Pb3Zr2SnO9 (P4mm)

This crystal was derived from Pb3Ti2SnO9 (P4mm; itself made from PbTiO3 by substitution) by replacing Ti by Zr.

Structure relaxed by PBEsol in the program VASP.

Computing times, on virtual CPUs of a shared server
Method | k-points | One run
PBEsol (VASP) | 8×8×3 | 2.8 min on 4 CPUs
One run is the wall time to compute the 15-atom cell from scratch, at fixed geometry with those k-points, plus any analysis of its bands, orbitals and charges, which differs between methods.

A machine-learned potential finds that this structure, once disturbed, distorts and gains at least 9 meV per atom. Spin-orbit coupling is left out of the properties listed below, though the crystal holds Pb.

data_Pb3Zr2SnO9
_symmetry_space_group_name_H-M 'P4mm'
_symmetry_Int_Tables_number 99
_cell_length_a 4.122
_cell_length_b 4.122
_cell_length_c 12.53
_cell_angle_alpha 90
_cell_angle_beta 90
_cell_angle_gamma 90
loop_
_atom_site_label
_atom_site_fract_x
_atom_site_fract_y
_atom_site_fract_z
O1 0 0.5 0.1609
O2 0.5 0.5 0.3412
O3 0 0.5 0.4968
O4 0.5 0.5 0.6773
O5 0 0.5 0.8309
O6 0.5 0.5 0.0138
Zr1 0.5 0.5 0.5183
Zr2 0.5 0.5 0.854
Sn1 0.5 0.5 0.1829
Pb1 0 0 0.0437
Pb2 0 0 0.3734
Pb3 0 0 0.7086

Zr has 6 O at 1.99 to 2.22 Å; Sn has 6 O at 1.98 to 2.12 Å; Pb has 8 O at 2.53 to 2.94 Å.

Property | PBEsol
Band gap (eV) | 2.26
Formation energy (eV/atom) | −2.207
Volume per atom (Å³) | 14.19
Harmonic-mean electron mass (m_e) | 0.342
Harmonic-mean hole mass (m_e) | 0.78

In PBEsol the gap is indirect; the valence edge is mainly O p and Pb s; the conduction edge is mainly Pb p. The machine-learned potential SevenNet-0 has no result, as it relaxes the parent to another structure.